Relaxed structures: TaWN2

Biaxial strain was applied to TaWN2 in the (0001) plane. Positive strain is tensile. The atoms and the rest of the lattice relaxed, so that the only stress is the imposed one.

TaWN2 (P3m1), +1.5% biaxial strain in the (0001) plane, relaxed in PBE (VASP):
{"group": "P3m1", "cell": {"a": 3.11, "c": 6.118}, "sites": [["N", "1a", 0, 0, 0.5267], ["N", "1c", "2/3", "1/3", 0.0254], ["Ta", "1a", 0, 0, 0.8515], ["W", "1c", "2/3", "1/3", 0.3464]]}

TaWN2 (P3m1), +3% biaxial strain in the (0001) plane, relaxed in PBE (VASP):
{"group": "P3m1", "cell": {"a": 3.156, "c": 6.028}, "sites": [["N", "1a", 0, 0, 0.5251], ["N", "1c", "2/3", "1/3", 0.0225], ["Ta", "1a", 0, 0, 0.8543], ["W", "1c", "2/3", "1/3", 0.3481]]}

TaWN2 (P3m1), +4.5% biaxial strain in the (0001) plane, relaxed in PBE (VASP):
{"group": "P3m1", "cell": {"a": 3.202, "c": 5.939}, "sites": [["N", "1a", 0, 0, 0.524], ["N", "1c", "2/3", "1/3", 0.0188], ["Ta", "1a", 0, 0, 0.8577], ["W", "1c", "2/3", "1/3", 0.3495]]}

TaWN2 (P3m1), +4.5% biaxial strain in the (0001) plane, other dimensions held, relaxed in PBE (VASP):
{"group": "P3m1", "cell": {"a": 3.202, "c": 6.201}, "sites": [["N", "1a", 0, 0, 0.5267], ["N", "1c", "2/3", "1/3", 0.0233], ["Ta", "1a", 0, 0, 0.8532], ["W", "1c", "2/3", "1/3", 0.3468]]}
